Relaxed structures: Al2Rh

Shear strain was applied to Al2Rh between [100] and [001]. The strain is the decrease of the right angle between them, in hundredths of a radian. Only the atoms relaxed in the strained cells.

Al2Rh (P4/mmm), relaxed in RPBE (GPAW):
{"group": "P4/mmm", "cell": {"a": 4.299, "c": 2.825}, "sites": [["Al", "2e", 0, 0.5, 0.5], ["Rh", "1a", 0, 0, 0]]}

Al2Rh (P4/mmm), relaxed in r2SCAN (GPAW):
{"group": "P4/mmm", "cell": {"a": 4.25, "c": 2.792}, "sites": [["Al", "2e", 0, 0.5, 0.5], ["Rh", "1a", 0, 0, 0]]}

Al2Rh (P4/mmm), +2.25% shear strain between [100] and [001], relaxed in PBE (VASP):
{"group": "P2/m", "cell": {"a": 2.803, "b": 4.265, "c": 4.265, "beta": 91.29}, "sites": [["Al", "1e", 0.5, 0.5, 0], ["Al", "1g", 0.5, 0, 0.5], ["Rh", "1a", 0, 0, 0]]}

Al2Rh (P4/mmm), +2.25% shear strain between [100] and [001], relaxed in RPBE (GPAW):
{"group": "P2/m", "cell": {"a": 2.825, "b": 4.299, "c": 4.3, "beta": 91.29}, "sites": [["Al", "1e", 0.5, 0.5, 0], ["Al", "1g", 0.5, 0, 0.5], ["Rh", "1a", 0, 0, 0]]}

Al2Rh (P4/mmm), +4.5% shear strain between [100] and [001], relaxed in PBE (VASP):
{"group": "P2/m", "cell": {"a": 2.803, "b": 4.265, "c": 4.266, "beta": 92.58}, "sites": [["Al", "1e", 0.5, 0.5, 0], ["Al", "1g", 0.5, 0, 0.5], ["Rh", "1a", 0, 0, 0]]}

Al2Rh (P4/mmm), +4.5% shear strain between [100] and [001], relaxed in RPBE (GPAW):
{"group": "P2/m", "cell": {"a": 2.826, "b": 4.299, "c": 4.3, "beta": 92.58}, "sites": [["Al", "1e", 0.5, 0.5, 0], ["Al", "1g", 0.5, 0, 0.5], ["Rh", "1a", 0, 0, 0]]}

Al2Rh (P4/mmm), +6.75% shear strain between [100] and [001], relaxed in PBE (VASP):
{"group": "P2/m", "cell": {"a": 2.804, "b": 4.265, "c": 4.267, "beta": 93.87}, "sites": [["Al", "1e", 0.5, 0.5, 0], ["Al", "1g", 0.5, 0, 0.5], ["Rh", "1a", 0, 0, 0]]}

Al2Rh (P4/mmm), +6.75% shear strain between [100] and [001], relaxed in RPBE (GPAW):
{"group": "P2/m", "cell": {"a": 2.827, "b": 4.299, "c": 4.302, "beta": 93.87}, "sites": [["Al", "1e", 0.5, 0.5, 0], ["Al", "1g", 0.5, 0, 0.5], ["Rh", "1a", 0, 0, 0]]}

Al2Rh (P4/mmm), +6.75% shear strain between [100] and [001], relaxed in r2SCAN (GPAW):
{"group": "P2/m", "cell": {"a": 2.794, "b": 4.25, "c": 4.253, "beta": 93.87}, "sites": [["Al", "1e", 0.5, 0.5, 0], ["Al", "1g", 0.5, 0, 0.5], ["Rh", "1a", 0, 0, 0]]}
